Relaxed structures: PrAl2Si2

Films of PrAl2Si2 with (10-11) faces were cut to different thicknesses. Each has the bulk's composition, and bare surfaces. The in-plane lattice was held at the bulk's, and all atoms relaxed.

PrAl2Si2 (P-3m1), spin-polarized, relaxed in PBEsol:
{"group": "P-3m1", "cell": {"a": 4.163, "c": 6.769}, "sites": [["Al", "2d", "1/3", "2/3", 0.3613], ["Pr", "1a", 0, 0, 0], ["Si", "2d", "1/3", "2/3", 0.7391]]}

The (10-11) surface of PrAl2Si2 (P-3m1), 6.4 Å film, spin-polarized, relaxed in PBEsol:
10
Lattice="4.1627 0 0 -2.0813 7.6701 0 0 0 18.1264" pbc="T T F"
Al 0 6.06 7.043
Si 2.081 7.262 7.266
Si 0 3.684 7.498
Pr 2.081 1.613 7.586
Al 2.081 4.832 8.42
Al 0 0.255 9.706
Pr 0 3.475 10.54
Si 2.081 1.403 10.629
Si 2.081 5.496 10.86
Al 0 6.697 11.084

The (10-11) surface of PrAl2Si2 (P-3m1), 12.7 Å film, spin-polarized, relaxed in PBEsol:
20
Lattice="4.1627 0 0 -2.0813 7.6701 0 0 0 24.4912" pbc="T T F"
Al 0 6.068 6.961
Si 2.081 7.274 7.208
Si 0 3.723 7.536
Pr 2.081 1.658 7.558
Al 2.081 4.871 8.451
Al 0 0.096 9.671
Si 2.081 1.269 10.433
Pr 0 3.409 10.657
Si 2.081 5.526 10.878
Al 0 6.678 11.631
Al 2.081 1.801 12.86
Si 0 2.953 13.614
Pr 2.081 5.07 13.834
Si 0 7.209 14.059
Al 0 0.712 14.82
Al 0 3.608 16.04
Pr 0 6.82 16.933
Si 2.081 4.755 16.956
Si 0 1.205 17.283
Al 2.081 2.41 17.53
